Relaxed structures: Ag2CuAl4

In Ag2CuAl4, one Al atom in 16 (next to 3 Ag, 6 Al and 3 Cu) was replaced by In, Sn or Pb. All runs used one cell of 28 atoms, in which the atoms and the lattice relaxed.

In substituting for Al (next to 3 Ag, 6 Al and 3 Cu) in Ag2CuAl4 (R3m), 1 in 16, relaxed in r2SCAN:
{"group": "R3m", "cell": {"a": 5.824, "c": 45.285}, "sites": [["Ag", "3a", 0, 0, 0.1418], ["Ag", "3a", 0, 0, 0.5744], ["Ag", "9b", 0.0002, 0.5001, 0.1413], ["Ag", "9b", 0.0038, 0.5019, 0.5723], ["Al", "3a", 0, 0, 0.4259], ["Al", "3a", 0, 0, 0.712], ["Al", "3a", 0, 0, 0.8568], ["Al", "9b", 0.1671, 0.3343, 0.6236], ["Al", "9b", 0.1672, 0.3343, 0.0429], ["Al", "9b", 0.1675, 0.3351, 0.1907], ["Al", "9b", 0.168, 0.3361, 0.7597], ["Cu", "3a", 0, 0, 0.0002], ["Cu", "9b", 0.1815, 0.363, 0.3352], ["In", "3a", 0, 0, 0.2916]]}

In substituting for Al (next to 3 Ag, 6 Al and 3 Cu) in Ag2CuAl4 (R3m), 1 in 16, relaxed in PBEsol:
{"group": "R3m", "cell": {"a": 5.831, "c": 44.827}, "sites": [["Ag", "3a", 0, 0, 0.4258], ["Ag", "3a", 0, 0, 0.8579], ["Ag", "9b", 0.1668, 0.3335, 0.1917], ["Ag", "9b", 0.1685, 0.3371, 0.761], ["Al", "3a", 0, 0, 0.143], ["Al", "3a", 0, 0, 0.2879], ["Al", "3a", 0, 0, 0.5737], ["Al", "9b", 0.0013, 0.5007, 0.7102], ["Al", "9b", 0.0014, 0.5007, 0.2907], ["Al", "9b", 0.0016, 0.5008, 0.1425], ["Al", "9b", 0.0032, 0.5016, 0.5732], ["Cu", "3a", 0, 0, 0.0001], ["Cu", "9b", 0.0319, 0.5159, 0.9985], ["In", "3a", 0, 0, 0.7084]]}

Sn substituting for Al (next to 3 Ag, 6 Al and 3 Cu) in Ag2CuAl4 (R3m), 1 in 16, relaxed in r2SCAN:
{"group": "R3m", "cell": {"a": 5.847, "c": 45.159}, "sites": [["Ag", "3a", 0, 0, 0.1419], ["Ag", "3a", 0, 0, 0.5746], ["Ag", "9b", 0.0003, 0.5001, 0.1413], ["Ag", "9b", 0.0046, 0.5023, 0.5721], ["Al", "3a", 0, 0, 0.4259], ["Al", "3a", 0, 0, 0.7123], ["Al", "3a", 0, 0, 0.8567], ["Al", "9b", 0.1671, 0.3342, 0.0427], ["Al", "9b", 0.1672, 0.3345, 0.6235], ["Al", "9b", 0.168, 0.3361, 0.1908], ["Al", "9b", 0.1684, 0.3368, 0.7598], ["Cu", "3a", 0, 0, 0.0001], ["Cu", "9b", 0.1839, 0.3679, 0.3352], ["Sn", "3a", 0, 0, 0.2923]]}

Sn substituting for Al (next to 3 Ag, 6 Al and 3 Cu) in Ag2CuAl4 (R3m), 1 in 16, relaxed in PBEsol:
{"group": "R3m", "cell": {"a": 5.855, "c": 44.692}, "sites": [["Ag", "3a", 0, 0, 0.1422], ["Ag", "3a", 0, 0, 0.5743], ["Ag", "9b", 0.0003, 0.5002, 0.1416], ["Ag", "9b", 0.0043, 0.5022, 0.5722], ["Al", "3a", 0, 0, 0.4262], ["Al", "3a", 0, 0, 0.7124], ["Al", "3a", 0, 0, 0.857], ["Al", "9b", 0.1673, 0.3347, 0.6231], ["Al", "9b", 0.1674, 0.3347, 0.0423], ["Al", "9b", 0.1679, 0.3357, 0.1909], ["Al", "9b", 0.1687, 0.3374, 0.7602], ["Cu", "3a", 0, 0, 0.9997], ["Cu", "9b", 0.1851, 0.3702, 0.3349], ["Sn", "3a", 0, 0, 0.2924]]}

Pb substituting for Al (next to 3 Ag, 6 Al and 3 Cu) in Ag2CuAl4 (R3m), 1 in 16, relaxed in r2SCAN:
{"group": "R3m", "cell": {"a": 5.875, "c": 45.239}, "sites": [["Ag", "3a", 0, 0, 0.142], ["Ag", "3a", 0, 0, 0.5749], ["Ag", "9b", 0.0004, 0.5002, 0.1412], ["Ag", "9b", 0.0068, 0.5034, 0.5712], ["Al", "3a", 0, 0, 0.4259], ["Al", "3a", 0, 0, 0.7131], ["Al", "3a", 0, 0, 0.8562], ["Al", "9b", 0.1672, 0.3343, 0.6235], ["Al", "9b", 0.1672, 0.3344, 0.0427], ["Al", "9b", 0.1685, 0.337, 0.1905], ["Al", "9b", 0.1691, 0.3382, 0.7599], ["Cu", "3a", 0, 0, 0.9999], ["Cu", "9b", 0.1877, 0.3755, 0.336], ["Pb", "3a", 0, 0, 0.2926]]}

Pb substituting for Al (next to 3 Ag, 6 Al and 3 Cu) in Ag2CuAl4 (R3m), 1 in 16, relaxed in PBEsol:
{"group": "R3m", "cell": {"a": 5.879, "c": 44.778}, "sites": [["Ag", "3a", 0, 0, 0.4254], ["Ag", "3a", 0, 0, 0.8577], ["Ag", "9b", 0.1669, 0.3338, 0.1918], ["Ag", "9b", 0.17, 0.3399, 0.7621], ["Al", "3a", 0, 0, 0.1436], ["Al", "3a", 0, 0, 0.2868], ["Al", "3a", 0, 0, 0.5738], ["Al", "9b", 0.0012, 0.5006, 0.7103], ["Al", "9b", 0.0016, 0.5008, 0.291], ["Al", "9b", 0.0033, 0.5016, 0.1427], ["Al", "9b", 0.0054, 0.5027, 0.573], ["Cu", "3a", 0, 0, 0.0003], ["Cu", "9b", 0.0436, 0.5218, 0.9976], ["Pb", "3a", 0, 0, 0.7074]]}
